Relaxed structures: Al2PAs

A uniaxial stress strained Al2PAs along [0001]. Positive strain is tensile. Indices refer to the conventional cell of the ordered crystal (R3m). On the cubic axes of the simpler crystal in which P and As aren't told apart, [0001] is of the type <111>. The atoms and the rest of the lattice relaxed, so that the only stress is the imposed one.

Al2PAs (R3m), -1.5% uniaxial strain along [0001], relaxed in PBE (VASP):
{"group": "R3m", "cell": {"a": 3.984, "c": 19.164}, "sites": [["Al", "3a", 0, 0, 0.0031], ["Al", "3a", 0, 0, 0.4978], ["As", "3a", 0, 0, 0.8749], ["P", "3a", 0, 0, 0.3742]]}

Al2PAs (R3m), +1.5% uniaxial strain along [0001], relaxed in PBE (VASP):
{"group": "R3m", "cell": {"a": 3.96, "c": 19.748}, "sites": [["Al", "3a", 0, 0, 0.0022], ["Al", "3a", 0, 0, 0.497], ["As", "3a", 0, 0, 0.8757], ["P", "3a", 0, 0, 0.3752]]}

Al2PAs (R3m), +3% uniaxial strain along [0001], relaxed in PBE (VASP):
{"group": "R3m", "cell": {"a": 3.95, "c": 20.04}, "sites": [["Al", "3a", 0, 0, 0.0019], ["Al", "3a", 0, 0, 0.4966], ["As", "3a", 0, 0, 0.876], ["P", "3a", 0, 0, 0.3755]]}

Al2PAs (R3m), +3% uniaxial strain along [0001], other dimensions held, relaxed in PBE (VASP):
{"group": "R3m", "cell": {"a": 3.973, "c": 20.04}, "sites": [["Al", "3a", 0, 0, 0.002], ["Al", "3a", 0, 0, 0.4968], ["As", "3a", 0, 0, 0.8758], ["P", "3a", 0, 0, 0.3754]]}
